Relaxed structures: WMoS2Se2

In WMoS2Se2, every Mo atom was replaced by V, Nb, Ta or Re. Each began in the structure of WMoS2Se2, and the atoms and the lattice relaxed within its symmetry.

WVS2Se2 (P3m1), held on the lattice of WMoS2Se2, spin-polarized, relaxed in PBE+D3(BJ):
{"group": "P3m1", "cell": {"a": 3.214, "c": 12.448}, "sites": [["S", "1a", 0, 0, 0.6144], ["S", "1c", "2/3", "1/3", 0.3773], ["Se", "1a", 0, 0, 0.8766], ["Se", "1c", "2/3", "1/3", 0.1302], ["V", "1a", 0, 0, 0.2636], ["W", "1c", "2/3", "1/3", 0.738]]}
